Relaxed structures from a DFT study of O on N's site in Si3N4 (P63/m)

They can include metastable forms and reference structures, such as a clean host or a free molecule. Learned potentials proposed many of the starting structures, and made any amorphous part.

A periodic cell (N47OSi36, charge +1), relaxed in r2SCAN:
84
Lattice="3.8028 -6.5866 5.8122 -7.6055 0 5.8122 -3.8028 -6.5866 -5.8122" pbc="T T T"
N -2.782 -8.762 -2.181
N -6.184 -6.377 -2.181
N -2.43 -4.627 -2.175
N -1.022 -10.971 -0.726
Si -3.593 -9.265 -0.734
N -5.17 -8.553 -0.724
N -9.02 -6.787 -0.723
N -1.385 -6.8 -0.726
Si -6.221 -5.431 -0.726
Si -1.587 -5.061 -0.723
N -4.825 -4.4 -0.726
N -1.38 -1.978 -0.726
Si -0.217 -10.564 0.727
N -7.605 -8.781 0.738
N -2.756 -8.782 0.728
O 0.002 -8.781 0.725
Si -6.013 -8.104 0.724
Si -8.987 -7.742 0.724
Si -1.437 -7.699 0.727
N -6.195 -6.38 0.725
N -2.432 -4.632 0.728
Si -4.013 -3.911 0.729
N -3.802 -2.195 0.718
Si -2.21 -1.519 0.729
Si -2.427 -12.019 2.181
Si -5.395 -11.656 2.176
N -3.802 -10.976 2.179
N -1.024 -10.97 2.179
Si -3.594 -9.265 2.186
N -5.172 -8.553 2.176
N -9.018 -6.788 2.177
N -1.384 -6.799 2.179
Si -6.22 -5.43 2.176
Si 1.38 -5.427 2.186
Si -9.191 -5.066 2.186
Si -1.589 -5.059 2.182
N -7.605 -4.391 2.179
N -4.824 -4.404 2.181
N 0.002 -4.39 2.179
Si -7.39 -2.678 2.181
Si 0.209 -2.671 2.176
N -1.377 -1.975 2.181
N -6.23 -11.201 3.631
Si -7.81 -10.498 3.621
Si -0.205 -10.498 3.642
N -2.792 -8.753 3.637
N 0.001 -8.781 3.592
Si -6.014 -8.1 3.622
Si 1.591 -8.101 3.642
Si -8.99 -7.745 3.622
Si -1.383 -7.744 3.642
N -6.197 -6.381 3.631
N 1.422 -6.377 3.637
N -2.43 -4.626 3.631
Si -4.013 -3.912 3.635
N -6.594 -2.167 3.631
N -3.802 -2.195 3.642
Si -2.209 -1.518 3.634
Si -5.184 -1.153 3.634
N -7.605 -8.781 3.664
Si -5.39 -11.652 5.078
N -3.802 -10.977 5.087
Si -3.59 -9.265 5.089
N -5.197 -8.572 5.087
N -1.398 -6.792 5.086
Si -6.226 -5.428 5.078
Si 1.377 -5.429 5.089
Si -1.593 -5.068 5.086
N -7.604 -4.39 5.087
N -4.821 -4.417 5.089
N 0.001 -4.39 5.087
Si -7.395 -2.671 5.086
N -6.226 -11.169 6.539
N -2.795 -8.749 6.539
Si -5.954 -8.08 6.539
Si -1.38 -7.74 6.541
N -6.227 -6.394 6.54
N 1.427 -6.376 6.539
N -2.427 -4.616 6.537
Si -4.01 -3.911 6.537
N -6.587 -2.174 6.537
N -5.197 -8.574 7.991
N -1.402 -6.791 7.992
N -4.821 -4.415 7.988

A periodic cell (N47OSi36, charge -1), relaxed in r2SCAN:
84
Lattice="3.8028 -6.5866 5.8122 -7.6055 0 5.8122 -3.8028 -6.5866 -5.8122" pbc="T T T"
N -2.79 -8.744 -2.182
N -6.273 -6.397 -2.162
N -2.393 -4.592 -2.199
N -4.787 -4.43 -0.757
N -1.016 -11.154 -0.718
Si -3.59 -9.242 -0.725
N -5.181 -8.54 -0.725
N -8.974 -6.777 -0.726
N -1.419 -6.775 -0.732
Si -6.201 -5.427 -0.732
Si -1.588 -5.049 -0.74
N -1.394 -1.962 -0.732
Si -0.136 -11.972 0.723
N -7.611 -8.767 0.738
N -2.771 -8.742 0.726
O 0.025 -8.557 0.729
Si -6.022 -8.092 0.728
Si -9.002 -7.718 0.731
Si -1.38 -7.713 0.724
N -6.181 -6.367 0.729
N -2.416 -4.601 0.719
Si -4.004 -3.91 0.699
N -3.81 -2.195 0.71
Si -2.221 -1.494 0.722
Si -2.48 -12.019 2.199
Si -5.412 -11.636 2.194
N -1.008 -11.159 2.173
N -3.827 -10.948 2.189
Si -3.593 -9.243 2.176
N -5.185 -8.542 2.18
N -8.964 -6.781 2.194
N -1.433 -6.776 2.179
Si -6.2 -5.422 2.18
Si 1.385 -5.417 2.187
Si -1.591 -5.052 2.177
Si -9.136 -5.04 2.173
N -7.556 -4.362 2.194
N -4.799 -4.41 2.167
N -0.002 -4.376 2.18
Si 0.206 -2.657 2.174
Si -7.392 -2.645 2.183
N -1.387 -1.96 2.176
Si -0.21 -10.542 3.543
N -0.028 -8.806 3.582
N -2.797 -8.738 3.63
Si -6.026 -8.108 3.641
Si 1.559 -8.118 3.621
Si -8.98 -7.738 3.636
Si -1.384 -7.737 3.624
N -6.186 -6.374 3.635
N 1.315 -6.403 3.612
N -2.432 -4.604 3.63
Si -4.013 -3.903 3.628
N -3.812 -2.194 3.622
N -6.594 -2.143 3.64
Si -2.225 -1.516 3.633
Si -5.18 -1.134 3.64
N -6.206 -11.183 3.659
Si -7.819 -10.53 3.726
N -7.614 -8.794 3.688
Si -5.334 -11.625 5.099
N -3.754 -10.949 5.083
Si -3.59 -9.236 5.089
N -5.183 -8.542 5.093
N -1.427 -6.782 5.077
Si -6.215 -5.41 5.085
Si 1.316 -5.437 5.066
Si -1.61 -5.055 5.088
N -7.601 -4.376 5.082
N -4.814 -4.393 5.086
N -0.03 -4.362 5.075
Si -7.403 -2.653 5.09
N -6.126 -11.148 6.542
N -2.786 -8.733 6.541
Si -6.015 -8.077 6.539
Si -1.373 -7.722 6.538
N 1.224 -6.38 6.539
N -6.151 -6.342 6.537
N -2.44 -4.606 6.546
N -6.56 -2.213 6.539
Si -4.026 -3.895 6.564
N -5.185 -8.542 7.987
N -1.424 -6.777 7.996
N -4.81 -4.408 8.031

A periodic cell (N47OSi36, atomic moments summing to 0.5 μB), relaxed in r2SCAN:
84
Lattice="3.8028 -6.5866 5.8122 -7.6055 0 5.8122 -3.8028 -6.5866 -5.8122" pbc="T T T"
N -2.783 -8.76 -2.177
N -6.26 -6.397 -2.157
N -2.398 -4.598 -2.191
N -4.796 -4.427 -0.75
N -1.019 -11.13 -0.736
Si -3.588 -9.249 -0.721
N -5.175 -8.546 -0.723
N -9.001 -6.786 -0.725
N -1.418 -6.778 -0.729
Si -6.206 -5.43 -0.721
Si -1.585 -5.053 -0.729
N -1.387 -1.955 -0.734
Si -0.212 -11.654 0.726
N -7.604 -8.774 0.737
N -2.761 -8.759 0.728
O 0.024 -8.574 0.728
Si -6.014 -8.098 0.73
Si -8.986 -7.733 0.731
Si -1.38 -7.715 0.728
N -6.188 -6.374 0.732
N -2.416 -4.597 0.723
Si -4.006 -3.911 0.708
N -3.811 -2.193 0.712
Si -2.221 -1.518 0.723
Si -2.492 -12.034 2.21
Si -5.412 -11.644 2.185
N -1.014 -11.137 2.192
N -3.824 -10.958 2.186
Si -3.591 -9.246 2.176
N -5.181 -8.549 2.182
N -8.994 -6.788 2.19
N -1.427 -6.779 2.182
Si -6.2 -5.426 2.181
Si 1.384 -5.419 2.178
Si -9.138 -5.056 2.191
Si -1.591 -5.055 2.179
N -7.567 -4.372 2.186
N -4.804 -4.408 2.169
N 0 -4.378 2.179
Si -7.397 -2.653 2.18
Si 0.209 -2.663 2.179
N -1.377 -1.952 2.178
Si -0.199 -10.525 3.583
N -2.792 -8.751 3.632
N -0.022 -8.802 3.588
Si -6.021 -8.106 3.64
Si 1.567 -8.119 3.616
Si -8.986 -7.74 3.64
Si -1.385 -7.738 3.626
N -6.189 -6.376 3.634
N 1.335 -6.403 3.608
N -2.432 -4.605 3.631
Si -4.014 -3.905 3.628
N -6.595 -2.15 3.633
N -3.808 -2.195 3.625
Si -2.22 -1.521 3.638
Si -5.181 -1.145 3.634
N -6.212 -11.192 3.65
Si -7.809 -10.512 3.687
N -7.613 -8.788 3.681
Si -5.339 -11.643 5.082
N -3.767 -10.959 5.088
Si -3.594 -9.242 5.089
N -5.19 -8.557 5.093
N -1.409 -6.784 5.081
Si -6.215 -5.413 5.082
Si 1.309 -5.449 5.052
Si -1.611 -5.06 5.086
N -7.6 -4.377 5.083
N -4.818 -4.39 5.085
N -0.025 -4.374 5.082
Si -7.401 -2.657 5.084
N -6.15 -11.186 6.543
N -2.79 -8.74 6.54
Si -6.015 -8.074 6.536
Si -1.382 -7.731 6.536
N 1.339 -6.376 6.537
N -6.154 -6.346 6.533
N -2.441 -4.613 6.542
N -6.583 -2.173 6.538
Si -4.023 -3.902 6.555
N -5.193 -8.557 7.981
N -1.407 -6.781 7.991
N -4.814 -4.402 8.022

A periodic cell (N47OSi36, charge +1), relaxed in r2SCAN:
84
Lattice="3.8028 -6.5866 5.8122 -7.6055 0 5.8122 -3.8028 -6.5866 -5.8122" pbc="T T T"
N -2.778 -8.763 -2.179
N -6.199 -6.372 -2.173
N -2.424 -4.602 -2.183
N -0.983 -11.021 -0.722
Si -3.588 -9.255 -0.726
N -5.169 -8.547 -0.723
N -9.048 -6.775 -0.714
N -1.408 -6.783 -0.728
Si -6.213 -5.428 -0.72
Si -1.586 -5.056 -0.716
N -4.821 -4.4 -0.726
N -1.377 -1.968 -0.726
Si -0.279 -10.452 0.727
N -7.603 -8.77 0.73
N -2.757 -8.775 0.727
N 0.023 -8.777 0.723
Si -6.008 -8.1 0.727
Si -8.989 -7.748 0.726
Si -1.375 -7.728 0.727
N -6.197 -6.375 0.729
N -2.428 -4.606 0.727
Si -4.011 -3.898 0.73
N -3.804 -2.184 0.73
Si -2.209 -1.518 0.729
Si -2.42 -12.025 2.181
Si -5.383 -11.637 2.172
N -3.788 -10.968 2.19
N -0.984 -11.025 2.174
Si -3.586 -9.25 2.181
N -5.17 -8.547 2.18
N -9.047 -6.777 2.168
N -1.402 -6.785 2.178
Si -6.208 -5.426 2.177
Si 1.384 -5.421 2.181
Si -9.159 -5.074 2.232
Si -1.59 -5.058 2.181
N -7.605 -4.381 2.154
N -4.822 -4.394 2.183
N 0.003 -4.385 2.177
Si -7.389 -2.655 2.178
Si 0.209 -2.67 2.181
N -1.373 -1.961 2.184
N -6.221 -11.175 3.639
Si -7.815 -10.481 3.623
Si -0.21 -10.484 3.64
N -7.607 -8.766 3.629
N -2.775 -8.759 3.634
N 0 -8.774 3.627
Si -6.011 -8.094 3.629
Si 1.594 -8.102 3.633
Si -8.995 -7.735 3.635
Si -1.378 -7.728 3.635
N -6.197 -6.37 3.631
N 1.42 -6.377 3.629
N -2.423 -4.601 3.632
Si -4.009 -3.898 3.637
N -6.589 -2.166 3.633
N -3.804 -2.178 3.645
Si -2.207 -1.513 3.637
Si -5.189 -1.146 3.63
Si -5.357 -11.656 5.037
N -3.803 -10.964 5.114
Si -3.584 -9.239 5.087
N -5.182 -8.563 5.086
N -1.404 -6.779 5.086
Si -6.217 -5.417 5.083
Si 1.383 -5.439 5.085
Si -1.584 -5.054 5.083
N -7.603 -4.384 5.076
N -4.816 -4.401 5.087
N 0.015 -4.385 5.086
Si -7.397 -2.667 5.086
O -6.226 -11.195 6.539
N -2.782 -8.745 6.54
Si -5.994 -8.077 6.537
Si -1.376 -7.725 6.54
N -6.191 -6.367 6.537
N 1.412 -6.379 6.54
N -2.417 -4.596 6.538
Si -4.008 -3.904 6.538
N -6.587 -2.172 6.539
N -5.185 -8.571 7.987
N -1.411 -6.775 7.997
N -4.814 -4.405 7.993

A periodic cell (N47OSi36, charge -1), relaxed in r2SCAN:
84
Lattice="3.8028 -6.5866 5.8122 -7.6055 0 5.8122 -3.8028 -6.5866 -5.8122" pbc="T T T"
N -2.782 -8.773 -2.18
N -6.165 -6.405 -2.186
N -2.408 -4.652 -2.246
N -8.915 -6.938 -0.794
N -1.478 -6.759 -0.763
Si -1.604 -5.044 -0.798
N -0.993 -10.974 -0.651
Si -3.595 -9.261 -0.73
N -5.177 -8.566 -0.73
Si -6.16 -5.43 -0.744
N -4.758 -4.424 -0.735
N -1.355 -1.952 -0.733
N -7.578 -8.82 0.735
N -2.806 -8.748 0.729
N -0.096 -8.604 0.682
Si -6.009 -8.11 0.727
Si -8.962 -7.786 0.701
Si -1.47 -7.633 0.708
N -6.18 -6.386 0.715
N -2.39 -4.587 0.714
Si -3.985 -3.919 0.721
N -3.789 -2.198 0.709
Si -2.199 -1.519 0.721
Si -0.384 -10.279 0.821
Si -9.227 -5.072 1.884
N -9.041 -6.825 2.142
N -7.618 -4.373 2.117
Si -2.461 -12.018 2.2
Si -5.409 -11.687 2.24
N -3.836 -10.983 2.175
N -1.139 -10.924 2.223
Si -3.604 -9.27 2.188
N -5.182 -8.555 2.187
N -1.46 -6.75 2.187
Si -6.245 -5.417 2.161
Si 1.412 -5.421 2.195
Si -1.572 -5.033 2.179
N -4.801 -4.44 2.172
N 0.025 -4.386 2.189
Si -7.411 -2.667 2.153
Si 0.231 -2.676 2.169
N -1.353 -1.978 2.165
Si -0.153 -10.508 3.602
N -7.604 -8.784 3.643
N 0.015 -8.768 3.602
N -2.796 -8.731 3.625
Si -6.018 -8.1 3.642
Si 1.607 -8.08 3.629
Si -8.995 -7.734 3.615
Si -1.38 -7.736 3.616
N -6.21 -6.372 3.626
Si -3.992 -3.949 3.63
N -6.574 -2.215 3.603
N -3.767 -2.249 3.575
Si -2.197 -1.539 3.619
Si -5.154 -1.234 3.581
N -6.203 -11.271 3.731
Si -7.758 -10.517 3.696
N 1.421 -6.354 3.66
N -2.396 -4.61 3.651
N -3.714 -10.98 5.001
Si -3.591 -9.271 5.072
N -5.188 -8.563 5.097
N -1.389 -6.795 5.075
Si -6.226 -5.424 5.084
Si 1.403 -5.418 5.116
Si -1.573 -5.075 5.108
N -7.605 -4.389 5.064
N -4.803 -4.426 5.091
N 0.015 -4.387 5.106
Si -7.385 -2.683 5.063
Si -5.256 -11.816 5.224
N -2.775 -8.759 6.519
Si -6.044 -8.091 6.547
Si -1.372 -7.751 6.518
N -6.184 -6.35 6.543
N -6.572 -2.207 6.519
N 1.412 -6.382 6.556
N -2.421 -4.658 6.568
Si -3.992 -3.94 6.56
O -6.455 -10.5 7.059
N -5.136 -8.441 7.994
N -1.388 -6.822 7.98
N -4.78 -4.421 8.035

A periodic cell (N47OSi36, charge -3), relaxed in r2SCAN:
84
Lattice="3.8028 -6.5866 5.8122 -7.6055 0 5.8122 -3.8028 -6.5866 -5.8122" pbc="T T T"
O -3.532 -6.214 -5.084
N -2.761 -8.756 -2.198
N -6.23 -6.367 -2.171
N -2.429 -4.582 -1.972
N -0.964 -11.018 -0.755
N -9.066 -6.66 -0.768
Si -3.56 -9.246 -0.731
N -5.129 -8.51 -0.73
N -1.346 -6.844 -0.697
Si -6.275 -5.41 -0.718
N -4.857 -4.39 -0.706
N -1.365 -1.964 -0.726
Si -1.57 -5.128 -0.636
Si 0.28 -11.002 0.722
N 0.122 -8.923 0.732
N -7.545 -8.794 0.713
N -2.741 -8.776 0.717
Si -6.056 -8.1 0.726
Si -1.246 -7.891 0.716
Si -9.801 -7.159 0.733
N -6.195 -6.345 0.732
Si -4.013 -3.928 0.735
N -3.771 -2.212 0.726
Si -2.188 -1.493 0.731
N -2.441 -4.671 0.785
Si -5.363 -11.656 2.098
Si -2.37 -11.993 2.172
N -3.774 -10.965 2.151
N -0.962 -11.036 2.2
Si -3.566 -9.249 2.161
N -5.119 -8.491 2.173
N -1.341 -6.847 2.159
N -9.065 -6.665 2.231
Si -6.264 -5.41 2.178
Si 1.406 -5.431 2.175
Si -1.582 -5.129 2.195
N -4.838 -4.391 2.191
N -0.005 -4.413 2.186
N -7.617 -4.333 2.223
Si 0.202 -2.696 2.189
Si -7.356 -2.637 2.196
N -1.378 -1.968 2.196
Si -9.303 -4.891 2.298
N -6.222 -11.112 3.438
Si -7.818 -10.473 3.614
Si -0.209 -10.515 3.64
N -7.589 -8.751 3.614
N -2.751 -8.754 3.623
N 0.031 -8.795 3.644
Si -5.998 -8.091 3.611
Si 1.606 -8.101 3.633
Si -1.336 -7.763 3.622
Si -8.961 -7.707 3.59
N -6.198 -6.362 3.629
N 1.409 -6.383 3.627
N -2.433 -4.656 3.622
Si -4.011 -3.902 3.639
N -3.79 -2.185 3.633
N -6.561 -2.163 3.664
Si -2.203 -1.498 3.652
Si -5.159 -1.112 3.688
Si -5.509 -11.468 4.973
N -3.827 -10.92 5.069
Si -3.563 -9.228 5.078
N -5.125 -8.494 5.068
N -1.371 -6.81 5.07
Si -6.198 -5.433 5.092
Si 1.442 -5.404 5.083
Si -1.564 -5.082 5.062
N -7.594 -4.41 5.131
N -4.81 -4.412 5.08
N 0.02 -4.382 5.055
Si -7.398 -2.695 5.096
N -2.754 -8.741 6.541
Si -5.996 -8.128 6.535
Si -1.336 -7.741 6.542
N -6.178 -6.39 6.538
N 1.341 -6.373 6.533
N -2.42 -4.678 6.477
Si -3.985 -3.833 6.529
N -6.631 -2.186 6.549
N -5.123 -8.508 8.002
N -1.383 -6.8 7.992
N -4.829 -4.397 7.965

A periodic cell (N47OSi36, charge -2, atomic moments summing to 0.4 μB), relaxed in r2SCAN:
84
Lattice="3.8028 -6.5866 5.8122 -7.6055 0 5.8122 -3.8028 -6.5866 -5.8122" pbc="T T T"
N -2.796 -8.757 -2.175
N -6.211 -6.366 -2.197
N -2.428 -4.762 -2.107
N -1.073 -10.956 -0.757
N -4.835 -4.401 -0.774
Si -3.601 -9.257 -0.724
N -5.181 -8.536 -0.734
N -9.011 -6.832 -0.744
N -1.398 -6.814 -0.717
Si -6.274 -5.397 -0.744
Si -1.586 -5.107 -0.709
N -1.35 -1.943 -0.734
Si 0.001 -10.512 0.646
N -0.02 -8.733 0.64
N -7.595 -8.788 0.711
N -2.809 -8.745 0.727
Si -6.016 -8.089 0.724
Si -1.384 -7.755 0.716
Si -8.98 -7.734 0.723
N -6.206 -6.364 0.717
N -2.427 -4.633 0.737
Si -4.013 -3.928 0.682
N -3.787 -2.209 0.7
Si -2.207 -1.509 0.71
Si -2.394 -12.003 2.15
N -0.965 -11.055 2.098
Si -9.176 -5.032 2.108
Si -5.39 -11.676 2.181
N -3.797 -10.979 2.164
Si -3.596 -9.265 2.177
N -5.178 -8.546 2.18
N -9.009 -6.809 2.186
N -1.416 -6.804 2.178
Si -6.227 -5.412 2.176
Si 1.376 -5.423 2.171
Si -1.594 -5.082 2.183
N -7.571 -4.351 2.219
N -4.803 -4.418 2.158
N -0.013 -4.383 2.186
Si 0.211 -2.669 2.18
Si -7.377 -2.636 2.184
N -1.369 -1.949 2.169
Si -0.128 -10.544 3.549
N -6.255 -11.26 3.581
Si -7.807 -10.521 3.629
N -7.6 -8.793 3.607
N -2.776 -8.775 3.626
N 0.043 -8.793 3.604
Si -6.02 -8.106 3.643
Si 1.622 -8.057 3.624
Si -1.355 -7.772 3.619
Si -8.983 -7.748 3.636
N -6.194 -6.376 3.626
N 1.351 -6.349 3.639
N -2.433 -4.632 3.631
Si -4.008 -3.912 3.614
N -6.545 -2.203 3.643
N -3.784 -2.202 3.607
Si -2.208 -1.496 3.622
Si -5.168 -1.159 3.627
N -3.871 -10.97 5.091
Si -3.604 -9.28 5.084
N -5.165 -8.525 5.095
N -1.402 -6.808 5.069
Si -6.229 -5.431 5.085
Si 1.368 -5.396 5.08
Si -1.601 -5.084 5.081
N -7.607 -4.392 5.107
N -4.817 -4.412 5.069
N -0.031 -4.379 5.093
Si -7.382 -2.681 5.083
Si -5.567 -11.675 5.229
N -2.758 -8.781 6.523
Si -1.368 -7.758 6.521
N -6.215 -6.364 6.533
N 1.385 -6.38 6.515
N -2.435 -4.643 6.527
Si -4.01 -3.916 6.531
N -6.581 -2.184 6.543
Si -6.018 -8.116 6.569
O -6.242 -10.284 7.44
N -5.03 -8.292 8.02
N -1.39 -6.816 7.971
N -4.836 -4.4 7.971

A periodic cell (N47OSi36, atomic moments summing to 0.6 μB), relaxed in r2SCAN:
84
Lattice="3.8028 -6.5866 5.8122 -7.6055 0 5.8122 -3.8028 -6.5866 -5.8122" pbc="T T T"
N -2.774 -8.757 -2.18
N -6.195 -6.386 -2.178
N -2.432 -4.612 -2.077
N -9.002 -6.789 -0.76
N -0.954 -11.013 -0.692
Si -3.586 -9.256 -0.731
N -5.17 -8.551 -0.729
N -1.399 -6.784 -0.719
Si -6.214 -5.428 -0.732
Si -1.58 -5.062 -0.667
N -4.816 -4.41 -0.701
N -1.362 -1.959 -0.728
N -7.604 -8.763 0.722
N -2.773 -8.762 0.722
N 0.001 -8.759 0.728
Si -6.01 -8.096 0.722
Si -8.981 -7.709 0.711
Si -1.38 -7.727 0.727
N -6.204 -6.372 0.725
Si -4.006 -3.913 0.742
N -3.787 -2.201 0.716
Si -2.199 -1.516 0.726
Si -0.266 -10.449 0.803
N -2.422 -4.612 0.764
N -3.814 -10.976 2.138
Si -2.444 -12.018 2.19
N -1.084 -10.958 2.234
Si -3.593 -9.261 2.172
N -5.172 -8.539 2.174
N -9.029 -6.768 2.184
N -1.394 -6.785 2.179
Si -6.23 -5.424 2.175
Si 1.394 -5.42 2.179
Si -1.576 -5.062 2.192
N -7.622 -4.382 2.174
N -4.827 -4.407 2.186
N 0.012 -4.383 2.181
Si -7.394 -2.662 2.169
Si 0.225 -2.666 2.174
N -1.362 -1.968 2.177
Si -9.197 -5.054 2.311
N -6.239 -11.212 3.476
Si -7.792 -10.497 3.626
N -7.601 -8.774 3.634
N 0.012 -8.778 3.628
N -2.785 -8.746 3.62
Si -6.01 -8.098 3.629
Si 1.603 -8.095 3.633
Si -8.982 -7.735 3.637
Si -1.373 -7.742 3.622
N -6.203 -6.371 3.631
N 1.433 -6.369 3.633
N -2.421 -4.613 3.625
Si -4.008 -3.911 3.631
N -6.581 -2.175 3.62
N -3.792 -2.199 3.616
Si -2.203 -1.521 3.627
Si -5.174 -1.158 3.607
Si -0.212 -10.492 3.666
Si -5.376 -11.634 4.922
N -3.773 -10.966 5.021
Si -3.586 -9.255 5.07
N -5.176 -8.556 5.083
N -1.39 -6.794 5.071
Si -6.219 -5.422 5.086
Si 1.413 -5.427 5.092
Si -1.573 -5.069 5.056
N -7.598 -4.381 5.099
N -4.825 -4.397 5.078
N 0.024 -4.389 5.072
Si -7.384 -2.662 5.082
N -2.778 -8.767 6.526
Si -6.007 -8.093 6.536
Si -1.368 -7.754 6.516
N -6.185 -6.371 6.537
N 1.423 -6.377 6.544
N -2.434 -4.615 6.473
Si -4.013 -3.896 6.528
N -6.576 -2.154 6.533
O -6.376 -11.065 6.962
Si -1.59 -5.081 7.898
N -5.17 -8.539 7.988
N -1.389 -6.803 7.957
N -4.826 -4.385 7.984

A periodic cell (N47OSi36, charge -5), relaxed in r2SCAN:
84
Lattice="3.8028 -6.5866 5.8122 -7.6055 0 5.8122 -3.8028 -6.5866 -5.8122" pbc="T T T"
O -3.598 -6.208 -5.089
N -2.774 -8.782 -2.173
N -6.222 -6.38 -2.176
N -2.383 -4.584 -2.081
N -9.036 -6.756 -0.835
N -1.053 -10.98 -0.748
Si -3.573 -9.266 -0.722
N -5.132 -8.513 -0.736
N -1.391 -6.814 -0.693
Si -6.251 -5.403 -0.729
Si -1.571 -5.094 -0.712
N -4.805 -4.417 -0.732
N -1.361 -1.951 -0.735
Si 0.241 -10.929 0.731
N -7.499 -8.833 0.715
N -2.775 -8.755 0.727
Si -6.045 -8.103 0.73
Si -1.308 -7.81 0.729
Si -9.75 -7.005 0.731
N -6.175 -6.352 0.724
Si -3.991 -3.937 0.711
N -3.768 -2.218 0.709
Si -2.186 -1.488 0.724
N 0.05 -8.778 0.75
N -2.404 -4.634 0.76
Si -9.27 -4.981 2.02
N -3.81 -10.973 2.15
Si -2.405 -11.991 2.176
Si -5.393 -11.684 2.168
N -1.051 -10.991 2.206
Si -3.577 -9.264 2.172
N -5.123 -8.49 2.19
N -1.394 -6.803 2.182
Si -6.261 -5.41 2.17
Si 1.425 -5.409 2.185
Si -1.566 -5.088 2.187
N -4.807 -4.417 2.177
N 0.015 -4.386 2.187
N -7.587 -4.336 2.21
Si -7.373 -2.656 2.184
Si 0.234 -2.658 2.171
N -1.371 -1.966 2.188
N -9.052 -6.757 2.303
N -6.199 -11.181 3.544
Si -0.158 -10.537 3.58
N 0.027 -8.795 3.633
N -2.763 -8.741 3.622
Si -6.003 -8.096 3.631
Si 1.602 -8.106 3.621
Si -8.965 -7.754 3.638
Si -1.342 -7.766 3.614
N -6.194 -6.36 3.632
N 1.387 -6.383 3.626
N -2.418 -4.645 3.632
Si -3.999 -3.916 3.633
N -6.566 -2.188 3.638
N -3.777 -2.214 3.595
Si -2.203 -1.506 3.645
Si -5.161 -1.16 3.644
Si -7.767 -10.512 3.684
N -7.575 -8.78 3.666
N -3.783 -10.915 5.051
Si -3.571 -9.235 5.077
N -5.123 -8.474 5.086
N -1.377 -6.819 5.062
Si -6.198 -5.416 5.09
Si 1.409 -5.405 5.086
Si -1.585 -5.097 5.086
N -7.583 -4.385 5.128
N -4.798 -4.413 5.079
N -0.016 -4.394 5.077
Si -7.375 -2.663 5.104
Si -5.466 -11.564 5.244
N -2.753 -8.742 6.535
Si -6.031 -8.105 6.537
Si -1.335 -7.752 6.528
N -6.158 -6.353 6.542
N 1.304 -6.378 6.535
N -2.436 -4.731 6.511
N -6.612 -2.123 6.543
Si -3.97 -3.853 6.552
N -5.124 -8.485 7.989
N -1.371 -6.826 7.972
N -4.798 -4.4 7.999

A periodic cell (N47OSi36, charge -4, atomic moments summing to 0.4 μB), relaxed in r2SCAN:
84
Lattice="3.8028 -6.5866 5.8122 -7.6055 0 5.8122 -3.8028 -6.5866 -5.8122" pbc="T T T"
O -3.568 -6.208 -5.084
N -2.77 -8.77 -2.188
N -6.229 -6.372 -2.175
N -2.404 -4.585 -2.04
N -1.014 -10.998 -0.751
N -9.058 -6.709 -0.794
Si -3.57 -9.255 -0.728
N -5.134 -8.51 -0.734
N -1.372 -6.828 -0.702
Si -6.262 -5.404 -0.725
Si -1.573 -5.11 -0.682
N -4.828 -4.403 -0.723
N -1.367 -1.958 -0.732
Si 0.252 -10.959 0.726
N -7.523 -8.816 0.713
N -2.761 -8.764 0.72
N 0.079 -8.847 0.738
Si -6.054 -8.1 0.727
Si -1.281 -7.846 0.719
Si -9.794 -7.097 0.731
N -6.188 -6.347 0.726
Si -4.003 -3.932 0.721
N -3.772 -2.214 0.717
Si -2.19 -1.49 0.726
N -2.422 -4.65 0.766
Si -5.381 -11.667 2.138
N -3.796 -10.967 2.148
Si -2.392 -11.99 2.174
N -1.014 -11.009 2.199
Si -3.573 -9.254 2.165
N -5.123 -8.49 2.18
N -1.369 -6.823 2.168
Si -6.263 -5.408 2.173
Si 1.414 -5.42 2.178
Si -1.576 -5.107 2.188
Si -9.291 -4.93 2.152
N -4.823 -4.403 2.181
N 0.003 -4.4 2.185
N -7.599 -4.331 2.221
Si 0.212 -2.679 2.181
Si -7.365 -2.645 2.189
N -1.379 -1.967 2.191
N -9.063 -6.715 2.258
N -6.209 -11.147 3.502
Si -7.793 -10.494 3.649
Si -0.183 -10.526 3.606
N -7.584 -8.766 3.637
N 0.026 -8.794 3.637
N -2.759 -8.744 3.62
Si -6.003 -8.094 3.62
Si 1.601 -8.103 3.624
Si -1.34 -7.763 3.616
Si -8.965 -7.731 3.608
N -6.199 -6.361 3.629
N 1.396 -6.383 3.624
N -2.427 -4.649 3.626
Si -4.008 -3.908 3.635
N -3.787 -2.198 3.615
Si -2.206 -1.5 3.648
N -6.566 -2.172 3.652
Si -5.162 -1.134 3.67
Si -5.491 -11.508 5.114
N -3.8 -10.914 5.051
Si -3.567 -9.229 5.076
N -5.127 -8.485 5.076
N -1.374 -6.813 5.066
Si -6.2 -5.424 5.09
Si 1.421 -5.404 5.083
Si -1.578 -5.089 5.074
N -7.591 -4.398 5.128
N -4.807 -4.412 5.078
N -0.001 -4.387 5.064
Si -7.392 -2.682 5.096
N -2.754 -8.739 6.537
Si -6.018 -8.116 6.534
Si -1.337 -7.744 6.537
N -6.172 -6.371 6.539
N 1.32 -6.374 6.533
N -2.431 -4.706 6.497
Si -3.979 -3.845 6.54
N -6.628 -2.157 6.544
N -5.126 -8.497 7.993
N -1.377 -6.811 7.985
N -4.814 -4.398 7.983
